Relaxed structures: YMoN3

Films of YMoN3 with (110) faces were cut to different thicknesses. Each has the bulk's composition, and bare surfaces. Indices refer to the conventional cell of the ordered crystal (P21/m). The in-plane lattice was held at the bulk's, and all atoms relaxed.

YMoN3 (P21/m), relaxed in r2SCAN+rVV10:
{"group": "P2_1/m", "cell": {"a": 5.544, "b": 3.658, "c": 7.975, "beta": 109.78}, "sites": [["Mo", "2e", 0.1625, 0.75, 0.6745], ["N", "2e", 0.0085, 0.25, 0.6095], ["N", "2e", 0.0799, 0.75, 0.8797], ["N", "2e", 0.4999, 0.25, 0.2709], ["Y", "2e", 0.2182, 0.75, 0.1848]]}

The (110) surface of YMoN3 (P21/m), 6.0 Å film, relaxed in HSE06:
20
Lattice="7.976 -0.0035 0 -1.8723 6.3707 0 0 0 17.4967" pbc="T T F"
N 4.656 1.465 6.422
N 1.276 1.359 6.49
N 4.849 4.633 6.501
Y 7.024 0.571 7.063
Mo 2.919 1.063 7.207
Mo 5.04 3.151 7.348
Y 1.041 3.604 7.522
N 6.888 2.824 7.699
N 3.051 2.679 8.142
N 1.029 5.885 8.146
N 6.944 0.374 9.351
N 4.922 3.581 9.354
N 1.086 3.435 9.798
Y 6.932 2.656 9.974
Mo 2.933 3.108 10.149
Mo 5.054 5.197 10.29
Y 0.949 5.688 10.434
N 3.124 1.626 10.996
N -1.279 4.904 11.007
N 3.317 4.795 11.075

The (110) surface of YMoN3 (P21/m), 6.0 Å film, relaxed in PBEsol:
20
Lattice="7.9862 -0.0003 0 -1.8722 6.3469 0 0 0 17.4967" pbc="T T F"
N 4.659 1.46 6.422
N 1.257 1.368 6.51
N 4.858 4.654 6.495
Y 7.048 0.576 7.068
Mo 2.923 1.066 7.221
Mo 5.049 3.146 7.346
Y 1.041 3.594 7.532
N 6.903 2.83 7.704
N 3.06 2.697 8.141
N 1.025 5.849 8.162
N 6.961 0.391 9.335
N 4.926 3.543 9.355
N 1.083 3.41 9.792
Y 6.945 2.646 9.965
Mo 2.937 3.094 10.15
Mo 5.063 5.174 10.276
Y 0.938 5.664 10.428
N 3.128 1.586 11.002
N -1.257 4.873 10.987
N 3.327 4.78 11.075

The (110) surface of YMoN3 (P21/m), 6.0 Å film, relaxed in r2SCAN:
20
Lattice="8.0104 -0.0069 0 -1.8832 6.389 0 0 0 17.4967" pbc="T T F"
N 4.677 1.467 6.416
N 1.272 1.361 6.486
N 4.865 4.663 6.488
Y 7.054 0.568 7.053
Mo 2.929 1.066 7.208
Mo 5.064 3.164 7.342
Y 1.042 3.62 7.517
N 6.919 2.841 7.694
N 3.06 2.696 8.137
N 1.029 5.893 8.154
N 6.976 0.38 9.343
N 4.945 3.577 9.359
N 1.086 3.432 9.802
Y 6.963 2.654 9.979
Mo 2.942 3.109 10.155
Mo 5.076 5.207 10.289
Y 0.951 5.705 10.444
N 3.141 1.61 11.009
N -1.277 4.919 11.01
N 3.328 4.806 11.08

The (110) surface of YMoN3 (P21/m), 6.0 Å film, relaxed in r2SCAN+rVV10:
20
Lattice="7.975 -0.004 0 -1.8725 6.3728 0 0 0 17.4967" pbc="T T F"
N 4.665 1.458 6.417
N 1.265 1.354 6.484
N 4.83 4.657 6.483
Y 7.015 0.568 7.049
Mo 2.919 1.057 7.208
Mo 5.039 3.161 7.341
Y 1.041 3.613 7.515
N 6.889 2.843 7.696
N 3.051 2.684 8.14
N 1.03 5.873 8.159
N 6.942 0.388 9.338
N 4.921 3.577 9.357
N 1.082 3.418 9.801
Y 6.931 2.648 9.982
Mo 2.933 3.1 10.156
Mo 5.053 5.204 10.289
Y 0.957 5.693 10.448
N 3.142 1.604 11.013
N -1.268 4.91 11.013
N 3.307 4.803 11.08

The (110) surface of YMoN3 (P21/m), 8.9 Å film, relaxed in HSE06:
30
Lattice="7.976 -0.0035 0 -1.8723 6.3707 0 0 0 20.4758" pbc="T T F"
N 1.27 1.375 6.439
N 4.688 1.496 6.411
N 4.823 4.644 6.615
Y 6.965 0.607 6.98
Mo 2.938 1.039 7.127
Mo 5.032 3.155 7.446
Y 1.017 3.529 7.487
N 6.855 2.818 7.72
N 1.088 5.836 7.977
N 3.049 2.571 8.204
N 6.885 0.331 9.281
N 4.857 3.553 9.509
N 1.081 3.365 9.743
Y 6.928 2.619 10.129
Mo 2.86 3.065 10.154
Mo 5.112 5.282 10.322
Y 1.044 5.729 10.347
N -1.084 4.986 10.733
N 3.115 4.794 10.967
N 2.96 1.645 11.194
N 4.924 5.776 12.272
N 6.884 2.511 12.498
N 1.117 5.529 12.756
Y -1.02 4.821 12.989
Mo 2.94 5.192 13.03
Mo 6.907 0.937 13.349
Y 2.88 1.369 13.496
N 3.15 3.703 13.861
N 0.599 0.605 14.036
N 5.156 0.48 14.065

The (110) surface of YMoN3 (P21/m), 8.9 Å film, relaxed in PBEsol:
30
Lattice="7.9862 -0.0003 0 -1.8722 6.3469 0 0 0 20.4758" pbc="T T F"
N 4.691 1.501 6.415
N 1.25 1.38 6.468
N 4.823 4.668 6.612
Y 6.989 0.62 6.993
Mo 2.942 1.045 7.146
Mo 5.038 3.155 7.447
Y 1.017 3.526 7.507
N 6.872 2.832 7.729
N 1.096 5.808 8.008
N 3.053 2.589 8.214
N 6.897 0.36 9.266
N 4.865 3.526 9.51
N 1.071 3.349 9.753
Y 6.937 2.606 10.119
Mo 2.865 3.057 10.166
Mo 5.121 5.263 10.31
Y 1.049 5.714 10.357
N -1.071 4.971 10.723
N 3.121 4.794 10.966
N 2.961 1.613 11.21
N 4.933 5.731 12.262
N 6.89 2.512 12.468
N 1.114 5.488 12.747
Y -1.018 4.794 12.968
Mo 2.948 5.165 13.029
Mo 6.917 0.928 13.33
Y 2.869 1.353 13.483
N 3.163 3.652 13.864
N 0.622 0.594 14.008
N 5.167 0.472 14.061

The (110) surface of YMoN3 (P21/m), 8.9 Å film, relaxed in r2SCAN:
30
Lattice="8.0104 -0.0069 0 -1.8832 6.389 0 0 0 20.4758" pbc="T T F"
N 1.262 1.377 6.434
N 4.702 1.503 6.396
N 4.829 4.676 6.596
Y 6.997 0.606 6.97
Mo 2.946 1.043 7.123
Mo 5.051 3.17 7.431
Y 1.016 3.547 7.478
N 6.884 2.839 7.707
N 1.089 5.846 7.984
N 3.057 2.585 8.199
N 6.915 0.345 9.27
N 4.88 3.558 9.507
N 1.077 3.367 9.744
Y 6.956 2.617 10.126
Mo 2.868 3.07 10.158
Mo 5.136 5.296 10.318
Y 1.047 5.75 10.35
N -1.084 5.007 10.731
N 3.124 4.808 10.969
N 2.972 1.632 11.206
N 4.946 5.781 12.277
N 6.914 2.521 12.492
N 1.12 5.528 12.769
Y -1.023 4.827 12.998
Mo 2.952 5.196 13.045
Mo 6.941 0.935 13.353
Y 2.889 1.372 13.506
N 3.174 3.691 13.88
N 0.614 0.607 14.042
N 5.184 0.474 14.08

The (110) surface of YMoN3 (P21/m), 8.9 Å film, relaxed in r2SCAN+rVV10:
30
Lattice="7.975 -0.004 0 -1.8725 6.3728 0 0 0 20.4758" pbc="T T F"
N 1.255 1.368 6.433
N 4.686 1.496 6.395
N 4.789 4.668 6.597
Y 6.963 0.604 6.968
Mo 2.935 1.032 7.125
Mo 5.025 3.165 7.433
Y 1.018 3.539 7.479
N 6.855 2.842 7.708
N 1.091 5.822 7.992
N 3.046 2.569 8.205
N 6.875 0.355 9.265
N 4.856 3.55 9.505
N 1.073 3.355 9.747
Y 6.924 2.608 10.126
Mo 2.86 3.059 10.163
Mo 5.111 5.29 10.313
Y 1.047 5.741 10.349
N -1.077 4.998 10.729
N 3.115 4.799 10.971
N 2.968 1.622 11.211
N 4.925 5.78 12.271
N 6.879 2.527 12.484
N 1.116 5.508 12.768
Y -1.022 4.814 12.997
Mo 2.946 5.184 13.043
Mo 6.908 0.944 13.351
Y 2.881 1.372 13.508
N 3.182 3.681 13.879
N 0.613 0.613 14.043
N 5.157 0.481 14.081

The (110) surface of YMoN3 (P21/m), 11.9 Å film, relaxed in HSE06:
40
Lattice="7.976 -0.0035 0 -1.8723 6.3707 0 0 0 23.455" pbc="T T F"
N 1.256 1.373 6.425
N 4.683 1.503 6.389
N 4.826 4.664 6.567
Y 6.945 0.611 7.005
Mo 2.931 1.049 7.099
Mo 5.016 3.182 7.41
Y 1.007 3.543 7.444
N 6.84 2.826 7.693
N 1.083 5.85 7.958
N 3.045 2.618 8.133
N 6.844 0.348 9.343
N 4.834 3.612 9.475
N 1.073 3.371 9.697
Y 6.902 2.655 10.056
Mo 2.871 3.063 10.09
Y 1.016 5.687 10.324
Mo 5.096 5.304 10.4
N -1.12 4.993 10.751
N 3.098 4.731 11.035
N 3.01 1.614 11.061
N 6.834 2.45 12.394
N 4.874 5.704 12.42
N 1.116 5.445 12.704
Y -1.02 4.751 13.131
Mo 2.875 5.13 13.055
Mo 6.973 1.001 13.365
Y 2.942 1.409 13.399
N 0.795 0.697 13.758
N 5.01 0.452 13.98
N 3 3.716 14.112
N 6.799 1.446 15.322
N -1.087 4.588 15.496
N 3.004 1.238 15.762
Y 0.861 0.525 16.011
Mo 4.828 0.882 16.045
Mo 6.913 3.015 16.356
Y 2.899 3.453 16.45
N 3.146 5.771 16.888
N 0.612 2.694 17.03
N 5.161 2.561 17.066

The (110) surface of YMoN3 (P21/m), 11.9 Å film, relaxed in PBEsol:
40
Lattice="7.9862 -0.0003 0 -1.8722 6.3469 0 0 0 23.455" pbc="T T F"
N 4.683 1.516 6.398
N 1.233 1.386 6.461
N 4.827 4.695 6.565
Y 6.971 0.631 7.026
Mo 2.932 1.064 7.125
Mo 5.021 3.19 7.414
Y 1.005 3.549 7.469
N 6.856 2.849 7.704
N 1.087 5.829 7.994
N 3.048 2.646 8.147
N 6.859 0.383 9.33
N 4.841 3.601 9.479
N 1.062 3.362 9.712
Y 6.91 2.657 10.055
Mo 2.874 3.066 10.106
Y 1.017 5.681 10.339
Mo 5.105 5.294 10.394
N -1.107 4.985 10.75
N 3.099 4.743 11.038
N 3.018 1.596 11.084
N 6.84 2.457 12.371
N 4.887 5.657 12.417
N 1.106 5.416 12.705
Y -1.017 4.72 13.116
Mo 2.881 5.106 13.061
Mo 6.984 0.987 13.349
Y 2.948 1.397 13.4
N 0.81 0.692 13.743
N 5.017 0.452 13.976
N 2.999 3.67 14.125
N 6.81 1.407 15.308
N -1.087 4.571 15.461
N 3.002 1.204 15.751
Y 0.867 0.505 15.986
Mo 4.837 0.863 16.041
Mo 6.926 2.989 16.33
Y 2.887 3.423 16.429
N 3.159 5.705 16.89
N 0.638 2.667 16.994
N 5.175 2.537 17.057

The (110) surface of YMoN3 (P21/m), 11.9 Å film, relaxed in r2SCAN:
40
Lattice="8.0104 -0.0069 0 -1.8832 6.389 0 0 0 23.455" pbc="T T F"
N 1.247 1.38 6.416
N 4.695 1.515 6.369
N 4.832 4.7 6.543
Y 6.977 0.613 6.992
Mo 2.937 1.057 7.091
Mo 5.034 3.201 7.39
Y 1.004 3.564 7.432
N 6.867 2.852 7.676
N 1.082 5.863 7.959
N 3.053 2.636 8.123
N 6.871 0.366 9.325
N 4.854 3.624 9.467
N 1.069 3.374 9.696
Y 6.928 2.66 10.05
Mo 2.88 3.073 10.09
Y 1.017 5.712 10.322
Mo 5.118 5.324 10.39
N -1.122 5.02 10.742
N 3.105 4.752 11.033
N 3.032 1.608 11.07
N 6.853 2.463 12.385
N 4.896 5.708 12.422
N 1.113 5.447 12.713
Y -1.026 4.755 13.133
Mo 2.884 5.136 13.065
Mo 7.005 0.998 13.365
Y 2.957 1.411 13.405
N 0.805 0.704 13.759
N 5.031 0.447 13.988
N 3.014 3.705 14.13
N 6.832 1.434 15.332
N -1.091 4.604 15.496
N 3.017 1.219 15.779
Y 0.87 0.514 16.023
Mo 4.851 0.87 16.065
Mo 6.948 3.014 16.364
Y 2.907 3.458 16.463
N 3.17 5.76 16.912
N 0.628 2.698 17.039
N 5.19 2.556 17.086

The (110) surface of YMoN3 (P21/m), 11.9 Å film, relaxed in r2SCAN+rVV10:
40
Lattice="7.975 -0.004 0 -1.8725 6.3728 0 0 0 23.455" pbc="T T F"
N 1.238 1.367 6.419
N 4.677 1.504 6.37
N 4.794 4.69 6.54
Y 6.942 0.609 6.993
Mo 2.926 1.044 7.096
Mo 5.007 3.195 7.391
Y 1.004 3.554 7.435
N 6.838 2.852 7.677
N 1.084 5.837 7.97
N 3.04 2.619 8.13
N 6.828 0.374 9.323
N 4.83 3.619 9.464
N 1.064 3.358 9.701
Y 6.893 2.652 10.052
Mo 2.871 3.059 10.095
Y 1.019 5.7 10.325
Mo 5.092 5.316 10.388
N -1.114 5.011 10.741
N 3.095 4.737 11.036
N 3.031 1.594 11.076
N 6.811 2.47 12.379
N 4.875 5.7 12.419
N 1.109 5.431 12.714
Y -1.024 4.741 13.13
Mo 2.878 5.121 13.067
Mo 6.972 1.006 13.36
Y 2.949 1.413 13.403
N 0.803 0.711 13.754
N 5.013 0.446 13.991
N 3.014 3.691 14.132
N 6.802 1.445 15.325
N -1.089 4.604 15.485
N 3.004 1.213 15.778
Y 0.864 0.515 16.02
Mo 4.835 0.87 16.064
Mo 6.917 3.021 16.359
Y 2.9 3.455 16.462
N 3.176 5.747 16.915
N 0.63 2.701 17.036
N 5.165 2.56 17.085
